AuInTe4 (C2/m)

The starting structure is a calculated one from the Alexandria database (agm003750597).

Method
The geometry is from PBEsol (our DFT code, 420 eV cutoff) under symmetry constraints. Values from the hybrid HSE06 (our DFT code), the machine-learned potential PET-OMat-S and r2SCAN (our DFT code) follow a separate relaxation.

Computing times, on virtual CPUs of a shared AMD EPYC server
Method | k-points | One run
PBEsol (our DFT code) | 9×9×9 | 1.9 min on 1 CPU
v2-sregTM (VASP) | 9×9×9 | not given
r2SCAN (our DFT code) | 9×9×9 | 49 s on 2 CPUs
HSE06 (our DFT code) | 7×7×7 | 53 s on 8 CPUs
PET-OMat-S | n/a | under 1 s on 1 CPU
One run is the wall time to compute the 6-atom cell from scratch, at fixed geometry with those k-points, plus any analysis of its bands, orbitals and charges, which differs between methods.

HSE06 tends to make a metal's bands too wide and its moments too large, so a GGA is often nearer to measurement. The density of states is a broadened average over interpolated bands, and can be 20% or more from the value at the Fermi level itself.

Structure
data_AuInTe4
_symmetry_space_group_name_H-M 'C2/m'
_symmetry_Int_Tables_number 12
_cell_length_a 12.899
_cell_length_b 4.219
_cell_length_c 7.282
_cell_angle_alpha 90
_cell_angle_beta 123.57
_cell_angle_gamma 90
loop_
_atom_site_label
_atom_site_fract_x
_atom_site_fract_y
_atom_site_fract_z
In1 0 0.5 0.5
Te1 0.1387 0 0.4446
Te2 0.3439 0 0.0096
Au1 0 0 0

Stability
At 0 K, PBEsol finds it unstable, with imaginary vibration at the zone centre (down to 41i cm⁻¹), though HSE06 finds no imaginary vibration at the zone centre.

Properties
Property | PBEsol | HSE06 | PET-OMat-S | r2SCAN
Formation energy (eV/atom) | −0.120 | −0.137 | −0.133 | −0.158
Volume per atom (Å³) | 27.52 | 30.94 | 30.91 | 30.16
Bulk modulus (GPa) | n/a | 26 | 21 | n/a
Density of states at E_F (states/eV per atom) | 0.53 | 0.10 | n/a | 0.36
Shear modulus (GPa) | n/a | 13 | 11 | n/a
Debye temperature from elasticity (K) | n/a | 142 | 131 | n/a
Highest phonon at Γ (cm⁻¹) | 157 | 184 | 172 | 178

It has no band gap in PBEsol, and the states at the Fermi level are mainly Te p. It has none in HSE06 either.